Relaxed structures: GaAl2PSb2

One point defect at a time was put into GaAl2PSb2: P-on-Sb antisite (next to 3 Al and 1 Ga); Ga interstitial. The perfect cell has 54 atoms. Its lattice was held, and the atoms relaxed.

GaAl2PSb2 (P3m1), relaxed in HSE06 (our DFT code):
{"group": "P3m1", "cell": {"a": 4.2, "c": 10.308}, "sites": [["Al", "1a", 0, 0, 0.9812], ["Al", "1c", "2/3", "1/3", 0.3329], ["Ga", "1b", "1/3", "2/3", 0.683], ["P", "1a", 0, 0, 0.7512], ["Sb", "1b", "1/3", "2/3", 0.4263], ["Sb", "1c", "2/3", "1/3", 0.0754]]}

GaAl2PSb2 (P3m1), relaxed in SCAN0 (VASP):
{"group": "P3m1", "cell": {"a": 4.172, "c": 10.263}, "sites": [["Al", "1a", 0, 0, 0.9806], ["Al", "1c", "2/3", "1/3", 0.3331], ["Ga", "1b", "1/3", "2/3", 0.6829], ["P", "1a", 0, 0, 0.7509], ["Sb", "1b", "1/3", "2/3", 0.427], ["Sb", "1c", "2/3", "1/3", 0.0756]]}

A neutral P-on-Sb antisite (next to 3 Al and 1 Ga) in GaAl2PSb2 (P3m1), 54-atom cell, relaxed in r2SCAN (our DFT code):
{"group": "R3m", "cell": {"a": 12.622, "c": 30.932}, "sites": [["Al", "9b", 0.1104, 0.5552, 0.5625], ["Al", "9b", 0.1105, 0.221, 0.2288], ["Al", "9b", 0.1109, 0.2219, 0.5626], ["Al", "9b", 0.2042, 0.1021, 0.1082], ["Al", "9b", 0.2221, 0.1111, 0.4445], ["Al", "9b", 0.2222, 0.1111, 0.7781], ["Ga", "3a", 0, 0, 0.3273], ["Ga", "3a", 0, 0, 0.6608], ["Ga", "3a", 0, 0, 0.9985], ["Ga", "18c", 0.0002, 0.3328, 0.3277], ["P", "3a", 0, 0, 0.0792], ["P", "9b", 0.1109, 0.2219, 0.3054], ["P", "9b", 0.111, 0.222, 0.973], ["P", "9b", 0.1111, 0.5555, 0.3057], ["Sb", "3a", 0, 0, 0.4131], ["Sb", "3a", 0, 0, 0.7466], ["Sb", "9b", 0.2208, 0.1104, 0.1954], ["Sb", "9b", 0.2221, 0.4441, 0.1972], ["Sb", "9b", 0.2222, 0.4443, 0.5308], ["Sb", "18c", 0.0033, 0.3359, 0.7469]]}

A neutral P-on-Sb antisite (next to 3 Al and 1 Ga) in GaAl2PSb2 (P3m1), 54-atom cell, relaxed in PBEsol (our DFT code):
{"group": "R3m", "cell": {"a": 12.571, "c": 30.858}, "sites": [["Al", "9b", 0.1019, 0.2038, 0.2252], ["Al", "9b", 0.111, 0.2221, 0.8888], ["Al", "9b", 0.1111, 0.2222, 0.5551], ["Al", "9b", 0.2208, 0.1104, 0.1044], ["Al", "9b", 0.2218, 0.1109, 0.7705], ["Al", "9b", 0.2218, 0.4436, 0.104], ["Ga", "3a", 0, 0, 0.0062], ["Ga", "3a", 0, 0, 0.3351], ["Ga", "3a", 0, 0, 0.6727], ["Ga", "18c", 0.0008, 0.3339, 0.6724], ["P", "3a", 0, 0, 0.2546], ["P", "9b", 0.2219, 0.1109, 0.0278], ["P", "9b", 0.222, 0.111, 0.3601], ["P", "9b", 0.2222, 0.4444, 0.3606], ["Sb", "3a", 0, 0, 0.5869], ["Sb", "3a", 0, 0, 0.9205], ["Sb", "9b", 0.1104, 0.2209, 0.1381], ["Sb", "9b", 0.1107, 0.5553, 0.4694], ["Sb", "9b", 0.111, 0.5555, 0.1358], ["Sb", "18c", 0.0007, 0.3308, 0.2533]]}

A neutral P-on-Sb antisite (next to 3 Al and 1 Ga) in GaAl2PSb2 (P3m1), 54-atom cell, relaxed in HSE06 (our DFT code):
{"group": "R3m", "cell": {"a": 12.6, "c": 30.925}, "sites": [["Al", "9b", 0.1022, 0.2044, 0.2249], ["Al", "9b", 0.111, 0.2221, 0.5551], ["Al", "9b", 0.111, 0.2221, 0.8887], ["Al", "9b", 0.2211, 0.1106, 0.105], ["Al", "9b", 0.2218, 0.1109, 0.7713], ["Al", "9b", 0.222, 0.4439, 0.1048], ["Ga", "3a", 0, 0, 0.0055], ["Ga", "3a", 0, 0, 0.3346], ["Ga", "3a", 0, 0, 0.6721], ["Ga", "18c", 0.0006, 0.3337, 0.6718], ["P", "3a", 0, 0, 0.254], ["P", "9b", 0.2218, 0.1109, 0.3607], ["P", "9b", 0.2219, 0.111, 0.0283], ["P", "9b", 0.2222, 0.4444, 0.3613], ["Sb", "3a", 0, 0, 0.5864], ["Sb", "3a", 0, 0, 0.9199], ["Sb", "9b", 0.1104, 0.2207, 0.1379], ["Sb", "9b", 0.1108, 0.5554, 0.4694], ["Sb", "9b", 0.1109, 0.5555, 0.1359], ["Sb", "18c", 0.0006, 0.3307, 0.2528]]}

A neutral P-on-Sb antisite (next to 3 Al and 1 Ga) in GaAl2PSb2 (P3m1), 54-atom cell, relaxed in SCAN0 (VASP):
{"group": "R3m", "cell": {"a": 12.515, "c": 30.789}, "sites": [["Al", "9b", 0.102, 0.2041, 0.225], ["Al", "9b", 0.1109, 0.2219, 0.8887], ["Al", "9b", 0.111, 0.5555, 0.2218], ["Al", "9b", 0.2212, 0.1106, 0.1048], ["Al", "9b", 0.2216, 0.1108, 0.7709], ["Al", "9b", 0.2219, 0.4438, 0.1047], ["Ga", "3a", 0, 0, 0.0056], ["Ga", "3a", 0, 0, 0.3349], ["Ga", "3a", 0, 0, 0.6717], ["Ga", "18c", 0.0002, 0.3335, 0.6718], ["P", "3a", 0, 0, 0.2544], ["P", "9b", 0.2215, 0.1107, 0.3607], ["P", "9b", 0.2222, 0.1111, 0.6944], ["P", "9b", 0.2222, 0.4444, 0.6948], ["Sb", "3a", 0, 0, 0.5864], ["Sb", "3a", 0, 0, 0.9203], ["Sb", "9b", 0.1103, 0.2205, 0.138], ["Sb", "9b", 0.1107, 0.5553, 0.136], ["Sb", "9b", 0.1108, 0.5554, 0.4694], ["Sb", "18c", 0.0005, 0.3305, 0.2531]]}

A neutral Ga interstitial in GaAl2PSb2 (P3m1), 54-atom cell, relaxed in r2SCAN (our DFT code):
{"group": "R3m", "cell": {"a": 12.622, "c": 30.932}, "sites": [["Al", "3a", 0, 0, 0.0093], ["Al", "3a", 0, 0, 0.3407], ["Al", "3a", 0, 0, 0.6738], ["Al", "9b", 0.1033, 0.5516, 0.5545], ["Al", "9b", 0.1101, 0.555, 0.8892], ["Al", "9b", 0.1104, 0.2208, 0.556], ["Al", "18c", 0.0028, 0.335, 0.3409], ["Ga", "3a", 0, 0, 0.9196], ["Ga", "9b", 0.2217, 0.1108, 0.7707], ["Ga", "9b", 0.2219, 0.4439, 0.7708], ["Ga", "9b", 0.2222, 0.4444, 0.1048], ["P", "3a", 0, 0, 0.0847], ["P", "3a", 0, 0, 0.417], ["P", "3a", 0, 0, 0.7501], ["P", "18c", 0, 0.3334, 0.417], ["Sb", "9b", 0.1066, 0.5533, 0.6425], ["Sb", "9b", 0.1108, 0.2217, 0.3084], ["Sb", "9b", 0.1109, 0.2218, 0.6418], ["Sb", "9b", 0.2171, 0.1086, 0.1899], ["Sb", "9b", 0.2212, 0.4425, 0.5236], ["Sb", "9b", 0.2222, 0.1111, 0.5242]]}

A neutral Ga interstitial in GaAl2PSb2 (P3m1), 54-atom cell, relaxed in PBEsol (our DFT code):
{"group": "R3m", "cell": {"a": 12.571, "c": 30.858}, "sites": [["Al", "3a", 0, 0, 0.3259], ["Al", "3a", 0, 0, 0.6591], ["Al", "3a", 0, 0, 0.9909], ["Al", "9b", 0.2173, 0.4347, 0.7789], ["Al", "9b", 0.2209, 0.1104, 0.4439], ["Al", "9b", 0.2216, 0.4431, 0.444], ["Al", "18c", 0.0011, 0.3316, 0.3256], ["Ga", "3a", 0, 0, 0.0808], ["Ga", "9b", 0.1106, 0.5553, 0.563], ["Ga", "9b", 0.1108, 0.2216, 0.2293], ["Ga", "9b", 0.1111, 0.2222, 0.562], ["P", "3a", 0, 0, 0.2495], ["P", "3a", 0, 0, 0.5826], ["P", "3a", 0, 0, 0.9153], ["P", "18c", 0, 0.3334, 0.916], ["Sb", "9b", 0.1079, 0.2157, 0.8107], ["Sb", "9b", 0.1097, 0.5549, 0.8097], ["Sb", "9b", 0.111, 0.2221, 0.4761], ["Sb", "9b", 0.2199, 0.4399, 0.6911], ["Sb", "9b", 0.2216, 0.1108, 0.6915], ["Sb", "9b", 0.2217, 0.1108, 0.3582]]}

A neutral Ga interstitial in GaAl2PSb2 (P3m1), 54-atom cell, relaxed in HSE06 (our DFT code):
{"group": "R3m", "cell": {"a": 12.6, "c": 30.925}, "sites": [["Al", "3a", 0, 0, 0.3263], ["Al", "3a", 0, 0, 0.6595], ["Al", "3a", 0, 0, 0.9906], ["Al", "9b", 0.2173, 0.4346, 0.779], ["Al", "9b", 0.2209, 0.1104, 0.4439], ["Al", "9b", 0.2216, 0.4431, 0.444], ["Al", "18c", 0.001, 0.3317, 0.326], ["Ga", "3a", 0, 0, 0.0804], ["Ga", "9b", 0.1104, 0.5552, 0.5625], ["Ga", "9b", 0.1108, 0.2216, 0.2289], ["Ga", "9b", 0.1111, 0.2222, 0.5617], ["P", "3a", 0, 0, 0.2499], ["P", "3a", 0, 0, 0.5831], ["P", "3a", 0, 0, 0.9153], ["P", "18c", 0, 0.3334, 0.9164], ["Sb", "9b", 0.1079, 0.2158, 0.8102], ["Sb", "9b", 0.1096, 0.5548, 0.8093], ["Sb", "9b", 0.1111, 0.2221, 0.4757], ["Sb", "9b", 0.2201, 0.4402, 0.6911], ["Sb", "9b", 0.2217, 0.1108, 0.6916], ["Sb", "9b", 0.2217, 0.1109, 0.3582]]}
